Monoclinic Ba6Sn3AlIn2 from first principles

This crystal was derived from Ba2GaAl (R3m) by replacing Ga by Sn, then replacing 66.7% of the Al by In in an ordered pattern.

Structure relaxed by r2SCAN in the program VASP. Relaxed separately: PBEsol (VASP) and the machine-learned potential PET-OMat-S.

Computing times, on virtual CPUs of a shared Intel Xeon server
Method | k-points | One run
r2SCAN (VASP) | 5×5×3 | 5.9 min on 16 CPUs
PBEsol (VASP) | 5×5×3 | 3.2 min on 12 CPUs
PET-OMat-S | n/a | under 1 s on 1 CPU
One run is the wall time to compute the 12-atom cell from scratch, at fixed geometry with those k-points, plus any analysis of its bands, orbitals and charges, which differs between methods.

The density of states is a broadened average over interpolated bands, and can be 20% or more from the value at the Fermi level itself.

data_Ba6Sn3AlIn2
_symmetry_space_group_name_H-M 'Cm'
_symmetry_Int_Tables_number 8
_cell_length_a 8.246
_cell_length_b 14.273
_cell_length_c 9.796
_cell_angle_alpha 90
_cell_angle_beta 106.54
_cell_angle_gamma 90
loop_
_atom_site_label
_atom_site_fract_x
_atom_site_fract_y
_atom_site_fract_z
In1 0.2737 0.1663 0.3207
Al1 0.7678 0 0.3026
Sn1 0.4011 0.3377 0.219
Sn2 0.4163 0 0.2185
Ba1 0.0022 0 0.9958
Ba2 0.4944 0.1691 0.9931
Ba3 0.1663 0 0.532
Ba4 0.1841 0.3388 0.5312

Method | Formation energy (eV/atom) | Volume per atom (Å³) | Bulk modulus (GPa) | Density of states within 0.4 eV of E_F (states/eV per atom)
r2SCAN | −0.520 | 46.05 | n/a | 0.59
PBEsol | −0.435 | 43.50 | n/a | 0.68
PET-OMat-S | −0.409 | 45.87 | 15 | n/a

It has no band gap in r2SCAN.

At 0 K, PET-OMat-S finds no imaginary vibration in a supercell of 48 atoms.